Relaxed structures: YOF

Films of YOF with (100) faces were cut to different thicknesses. Each has the bulk's composition, and bare surfaces. Indices refer to the conventional cell of the ordered crystal (P4/nmm). The in-plane lattice was held at the bulk's, and all atoms relaxed.

YOF (P4/nmm), relaxed in r2SCAN (VASP):
{"group": "P4/nmm", "origin": 2, "cell": {"a": 3.834, "c": 5.449}, "sites": [["F", "2a", 0.25, 0.75, 0], ["O", "2b", 0.25, 0.75, 0.5], ["Y", "2c", 0.25, 0.25, 0.2886]]}

The (100) surface of YOF (P4/nmm), 3.8 Å film, relaxed in r2SCAN (VASP):
6
Lattice="3.8339 0 0 0 5.4495 0 0 0 14.905" pbc="T T F"
F 1.917 0.019 6.508
O 1.917 2.592 6.455
Y 0 1.532 6.807
Y 1.917 3.918 8.098
F 0 5.431 8.397
O 0 2.857 8.45

The (100) surface of YOF (P4/nmm), 3.8 Å film, relaxed in PBEsol (Quantum ESPRESSO):
6
Lattice="3.8106 0 0 0 5.4205 0 0 0 14.905" pbc="T T F"
F 1.905 0.014 6.505
O 1.905 2.574 6.461
Y 0 1.521 6.82
Y 1.905 3.9 8.085
O 0 2.846 8.444
F 0 5.407 8.4

The (100) surface of YOF (P4/nmm), 5.7 Å film, relaxed in r2SCAN (VASP):
9
Lattice="3.8339 0 0 0 5.4495 0 0 0 16.81" pbc="T T F"
O 1.917 2.625 6.462
F 1.917 0.022 6.61
Y 0 1.573 6.63
F 0 0.069 8.405
O 0 2.781 8.405
Y 1.917 3.906 8.405
F 1.917 0.022 10.2
Y 0 1.573 10.18
O 1.917 2.625 10.348

The (100) surface of YOF (P4/nmm), 5.7 Å film, relaxed in PBEsol (Quantum ESPRESSO):
9
Lattice="3.8106 0 0 0 5.4205 0 0 0 16.81" pbc="T T F"
O 1.905 2.613 6.482
F 1.905 0.021 6.611
Y 0 1.562 6.646
F 0 0.073 8.405
O 0 2.767 8.405
Y 1.905 3.882 8.405
F 1.905 0.021 10.199
Y 0 1.562 10.164
O 1.905 2.613 10.328

The (100) surface of YOF (P4/nmm), 7.6 Å film, relaxed in r2SCAN (VASP):
12
Lattice="3.8339 0 0 0 5.4495 0 0 0 18.7151" pbc="T T F"
O 1.917 2.189 6.387
F 1.917 5.064 6.401
Y 0 1.12 6.655
Y 1.917 3.546 8.093
F 0 4.991 8.267
O 0 2.34 8.4
O 1.917 3.11 10.315
F 1.917 0.458 10.448
Y 0 1.904 10.623
Y 1.917 4.33 12.06
F 0 0.385 12.314
O 0 3.261 12.328

The (100) surface of YOF (P4/nmm), 7.6 Å film, relaxed in PBEsol (Quantum ESPRESSO):
12
Lattice="3.8106 0 0 0 5.4205 0 0 0 18.7151" pbc="T T F"
O 1.905 2.153 6.404
F 1.905 5.014 6.405
Y 0 1.091 6.677
Y 1.905 3.509 8.087
F 0 4.946 8.264
O 0 2.315 8.407
O 1.905 3.106 10.308
F 1.905 0.475 10.451
Y 0 1.912 10.628
Y 1.905 4.33 12.038
F 0 0.407 12.31
O 0 3.267 12.311

The (100) surface of YOF (P4/nmm), 9.5 Å film, relaxed in r2SCAN (VASP):
15
Lattice="3.8339 0 0 0 5.4495 0 0 0 20.6201" pbc="T T F"
O 1.917 2.604 6.438
F 1.917 0.008 6.577
Y 0 1.542 6.648
Y 1.917 3.889 8.301
F 0 0.034 8.423
O 0 2.755 8.388
F 1.917 0.052 10.31
Y 0 1.608 10.31
O 1.917 2.772 10.31
F 0 0.034 12.197
O 0 2.755 12.232
Y 1.917 3.889 12.319
F 1.917 0.008 14.043
Y 0 1.542 13.972
O 1.917 2.604 14.182

The (100) surface of YOF (P4/nmm), 9.5 Å film, relaxed in PBEsol (Quantum ESPRESSO):
15
Lattice="3.8106 0 0 0 5.4205 0 0 0 20.6201" pbc="T T F"
O 1.905 2.588 6.47
F 1.905 0.002 6.588
Y 0 1.527 6.679
Y 1.905 3.867 8.308
F 0 0.036 8.43
O 0 2.743 8.402
F 1.905 0.062 10.31
Y 0 1.604 10.31
O 1.905 2.765 10.31
F 0 0.036 12.19
O 0 2.743 12.218
Y 1.905 3.867 12.312
Y 0 1.527 13.941
F 1.905 0.002 14.032
O 1.905 2.588 14.15
